Relaxed structures: Sc3Al2N5

In Sc3Al2N5, every Al atom was replaced by Y or In. Each began in the structure of Sc3Al2N5, and the atoms and the lattice relaxed within its symmetry.

Sc3Al2N5 (I4/mmm), relaxed in PBEsol (VASP):
{"group": "I4/mmm", "cell": {"a": 3.076, "c": 21.586}, "sites": [["Al", "4e", 0, 0, 0.4012], ["N", "2b", 0, 0, 0.5], ["N", "4e", 0, 0, 0.099], ["N", "4e", 0, 0, 0.3046], ["Sc", "2a", 0, 0, 0], ["Sc", "4e", 0, 0, 0.1974]]}

Sc3Al2N5 (I4/mmm), relaxed in LDA (Quantum ESPRESSO):
{"group": "I4/mmm", "cell": {"a": 3.048, "c": 21.391}, "sites": [["Al", "4e", 0, 0, 0.4012], ["N", "2b", 0, 0, 0.5], ["N", "4e", 0, 0, 0.0991], ["N", "4e", 0, 0, 0.3043], ["Sc", "2a", 0, 0, 0], ["Sc", "4e", 0, 0, 0.1976]]}

Sc3Y2N5 (I4/mmm), relaxed in r2SCAN (VASP):
{"group": "I4/mmm", "cell": {"a": 3.319, "c": 23.331}, "sites": [["N", "2b", 0, 0, 0.5], ["N", "4e", 0, 0, 0.1008], ["N", "4e", 0, 0, 0.296], ["Sc", "2a", 0, 0, 0], ["Sc", "4e", 0, 0, 0.203], ["Y", "4e", 0, 0, 0.3987]]}

Sc3Y2N5 (I4/mmm), relaxed in LDA (SIESTA):
{"group": "I4/mmm", "cell": {"a": 3.269, "c": 22.973}, "sites": [["N", "2b", 0, 0, 0.5], ["N", "4e", 0, 0, 0.1007], ["N", "4e", 0, 0, 0.296], ["Sc", "2a", 0, 0, 0], ["Sc", "4e", 0, 0, 0.2029], ["Y", "4e", 0, 0, 0.3987]]}

Sc3In2N5 (I4/mmm), relaxed in LDA (Quantum ESPRESSO):
{"group": "I4/mmm", "cell": {"a": 3.176, "c": 22.674}, "sites": [["In", "4e", 0, 0, 0.3989], ["N", "2b", 0, 0, 0.5], ["N", "4e", 0, 0, 0.1006], ["N", "4e", 0, 0, 0.2967], ["Sc", "2a", 0, 0, 0], ["Sc", "4e", 0, 0, 0.201]]}
